Relaxed structures: CdZnSSe

Hydrostatic pressure was applied to CdZnSSe. The atoms and the lattice relaxed at each pressure.

CdZnSSe (P3m1), relaxed in LDA (SIESTA):
{"group": "P3m1", "cell": {"a": 3.977, "c": 13.169}, "sites": [["Cd", "1b", "1/3", "2/3", 0.001], ["Cd", "1c", "2/3", "1/3", 0.2561], ["S", "1b", "1/3", "2/3", 0.1878], ["S", "1b", "1/3", "2/3", 0.6876], ["Se", "1a", 0, 0, 0.9171], ["Se", "1c", "2/3", "1/3", 0.4533], ["Zn", "1a", 0, 0, 0.7333], ["Zn", "1b", "1/3", "2/3", 0.5138]]}

CdZnSSe (P3m1), at 1 GPa, relaxed in PBE (VASP):
{"group": "P3m1", "cell": {"a": 4.08, "c": 13.526}, "sites": [["Cd", "1b", "1/3", "2/3", 0.0002], ["Cd", "1c", "2/3", "1/3", 0.2567], ["S", "1b", "1/3", "2/3", 0.1872], ["S", "1b", "1/3", "2/3", 0.6865], ["Se", "1a", 0, 0, 0.9176], ["Se", "1c", "2/3", "1/3", 0.4531], ["Zn", "1a", 0, 0, 0.7354], ["Zn", "1b", "1/3", "2/3", 0.5132]]}

CdZnSSe (P3m1), at 1 GPa, relaxed in LDA (SIESTA):
{"group": "P3m1", "cell": {"a": 3.958, "c": 13.125}, "sites": [["Cd", "1b", "1/3", "2/3", 0.0012], ["Cd", "1c", "2/3", "1/3", 0.2565], ["S", "1b", "1/3", "2/3", 0.1878], ["S", "1b", "1/3", "2/3", 0.6877], ["Se", "1a", 0, 0, 0.9166], ["Se", "1c", "2/3", "1/3", 0.4534], ["Zn", "1a", 0, 0, 0.733], ["Zn", "1b", "1/3", "2/3", 0.514]]}

CdZnSSe (P3m1), at 2 GPa, relaxed in PBE (VASP):
{"group": "P3m1", "cell": {"a": 4.055, "c": 13.467}, "sites": [["Cd", "1b", "1/3", "2/3", 0.0005], ["Cd", "1c", "2/3", "1/3", 0.2571], ["S", "1b", "1/3", "2/3", 0.1872], ["S", "1b", "1/3", "2/3", 0.6865], ["Se", "1a", 0, 0, 0.9171], ["Se", "1c", "2/3", "1/3", 0.4532], ["Zn", "1a", 0, 0, 0.7351], ["Zn", "1b", "1/3", "2/3", 0.5133]]}

CdZnSSe (P3m1), at 2 GPa, relaxed in LDA (SIESTA):
{"group": "P3m1", "cell": {"a": 3.94, "c": 13.083}, "sites": [["Cd", "1b", "1/3", "2/3", 0.0013], ["Cd", "1c", "2/3", "1/3", 0.2568], ["S", "1b", "1/3", "2/3", 0.1877], ["S", "1b", "1/3", "2/3", 0.6877], ["Se", "1a", 0, 0, 0.9162], ["Se", "1c", "2/3", "1/3", 0.4534], ["Zn", "1a", 0, 0, 0.7327], ["Zn", "1b", "1/3", "2/3", 0.5142]]}

CdZnSSe (P3m1), at 4 GPa, relaxed in PBE (VASP):
{"group": "P3m1", "cell": {"a": 4.009, "c": 13.364}, "sites": [["Cd", "1b", "1/3", "2/3", 0.0009], ["Cd", "1c", "2/3", "1/3", 0.2578], ["S", "1b", "1/3", "2/3", 0.1871], ["S", "1b", "1/3", "2/3", 0.6866], ["Se", "1a", 0, 0, 0.9163], ["Se", "1c", "2/3", "1/3", 0.4534], ["Zn", "1a", 0, 0, 0.7345], ["Zn", "1b", "1/3", "2/3", 0.5135]]}

CdZnSSe (P3m1), at 4 GPa, relaxed in LDA (SIESTA):
{"group": "P3m1", "cell": {"a": 3.906, "c": 13.013}, "sites": [["Cd", "1b", "1/3", "2/3", 0.0016], ["Cd", "1c", "2/3", "1/3", 0.2574], ["S", "1b", "1/3", "2/3", 0.1875], ["S", "1b", "1/3", "2/3", 0.6878], ["Se", "1a", 0, 0, 0.9156], ["Se", "1c", "2/3", "1/3", 0.4534], ["Zn", "1a", 0, 0, 0.7323], ["Zn", "1b", "1/3", "2/3", 0.5144]]}
